Relaxed structures: Ga2AlN3

The amount of Mg in Ga2AlN3 was varied, by putting it in place of one Al atom (site 2 of 2) in cells of 36 and 24 atoms. In each cell the atoms and the lattice relaxed.

Mg substituting for Al (site 2 of 2) in Ga2AlN3 (Cm), 16.7% Mg, spin-polarized, relaxed in PBEsol (VASP):
36
Lattice="-1.9629 0 7.2619 -5.8227 -4.7606 -0.0063 5.8227 -4.7606 0.0063" pbc="T T T"
Al 3.149 -6.357 0.41
Al -2.679 -4.761 0.402
Al 3.149 -3.164 0.41
Ga 0.419 -7.92 0.816
Ga 0.429 -4.761 0.821
Ga 0.419 -1.601 0.816
N 1.46 -6.343 1.295
N -4.377 -4.761 1.288
N 1.46 -3.178 1.295
N -1.3 -7.825 1.663
N -1.312 -4.761 1.739
N -1.3 -1.696 1.663
Al -1.401 -6.345 2.79
Mg 4.43 -4.761 2.802
Al -1.401 -3.176 2.79
Ga 1.724 -6.347 3.225
Ga -4.079 -4.761 3.223
Ga 1.724 -3.174 3.225
N -3.072 -6.355 3.716
N -3.072 -3.167 3.716
N 2.63 -4.761 3.787
N -0.029 -6.354 4.113
N -0.029 -3.167 4.113
N -5.731 -4.761 4.189
Ga -0.113 -7.94 5.243
Ga -0.109 -4.761 5.238
Ga -0.113 -1.581 5.243
Ga -2.832 -6.349 5.645
Ga -2.832 -3.172 5.645
Ga 2.979 -4.761 5.661
N -1.835 -7.936 6.153
N -1.839 -4.761 6.161
N -1.835 -1.586 6.153
N -4.539 -6.347 6.601
N 1.271 -4.761 6.628
N -4.539 -3.174 6.601

Mg substituting for Al (site 2 of 2) in Ga2AlN3 (Cm), 25% Mg, relaxed in PBEsol (VASP):
24
Lattice="-5.83 1.5858 -0.0079 0.0026 6.3525 0.0034 1.9615 -3.1794 -7.2947" pbc="T T T"
Al -0.708 -1.606 -6.901
Al -0.725 1.595 -6.881
Ga -3.445 -0.019 -6.484
Ga -3.448 3.186 -6.487
N -2.426 1.585 -5.99
N -2.391 4.758 -6.003
N 0.663 -1.685 -5.63
N 0.66 1.681 -5.625
Mg 0.577 -0.004 -4.481
Al 0.561 3.174 -4.497
Ga -2.131 1.588 -4.05
Ga -2.139 4.761 -4.067
N -1.113 3.181 -3.558
N -1.223 -0.011 -3.498
N -3.893 4.751 -3.175
N -3.791 1.598 -3.073
Ga -3.973 3.177 -2.018
Ga -3.97 6.347 -2.042
Ga -0.886 -0.004 -1.615
Ga -0.868 3.179 -1.624
N 0.124 1.588 -1.109
N 0.134 4.763 -1.114
N -2.598 6.339 -0.662
N -2.57 3.187 -0.645
